Tetragonal Sr4Pd8As4BiSbP2 from first principles

Sr4Pd8As4BiSbP2 was built from SrPd2AsSb (I4mm; itself made from SrPd2As2 by substitution) by making a 1 + 1 superlattice of Sb and P (001) planes, then replacing 50% of the Sb by Bi in an ordered pattern.

How was it computed?
Structure relaxed by r2SCAN in the program VASP. Relaxed separately: PBE (VASP) and the machine-learned potential MACE-MPA-0.

Computing times, on virtual CPUs of a shared server
Method | k-points | One run
r2SCAN (VASP) | 5×5×5 | not given
r2SCAN (GPAW) | 5×5×5 | 79 min on 8 CPUs
PBE (VASP) | 5×5×5 | not given
MS2 (VASP) | 5×5×5 | not given
MACE-MPA-0 | n/a | under 1 s on 1 CPU
One run is the wall time to compute the 20-atom cell from scratch, at fixed geometry with those k-points, plus any analysis of its bands, orbitals and charges, which differs between methods.

The density of states is a broadened average over interpolated bands, and can be 20% or more from the value at the Fermi level itself. The formation energy's elemental references include orthorhombic P.

What does the calculation predict?
Property | r2SCAN | PBE | MACE-MPA-0
Formation energy (eV/atom) | −0.804 | −0.731 | −0.740
Volume per atom (Å³) | 20.59 | 21.06 | 21.03
Bulk modulus (GPa) | n/a | n/a | 69
Density of states within 0.4 eV of E_F (states/eV per atom) | 0.41 | 0.44 | n/a

It has no band gap in r2SCAN.

What is known of its stability?
At 0 K, MACE-MPA-0 finds no imaginary vibration in a supercell of 80 atoms.

Where are the atoms?
data_Sr4Pd8As4BiSbP2
_symmetry_space_group_name_H-M 'I4mm'
_symmetry_Int_Tables_number 107
_cell_length_a 6.249
_cell_length_b 6.249
_cell_length_c 21.088
_cell_angle_alpha 90
_cell_angle_beta 90
_cell_angle_gamma 90
loop_
_atom_site_label
_atom_site_fract_x
_atom_site_fract_y
_atom_site_fract_z
As1 0 0 0.0682
As2 0 0 0.5731
As3 0 0.5 0.3029
Sr1 0 0.5 0.0099
Sr2 0 0 0.248
Sr3 0 0 0.7451
Pd1 0.2465 0.2465 0.134
Pd2 0.2578 0.2578 0.3634
P1 0 0.5 0.1873
Bi1 0 0 0.4377
Sb1 0 0 0.9381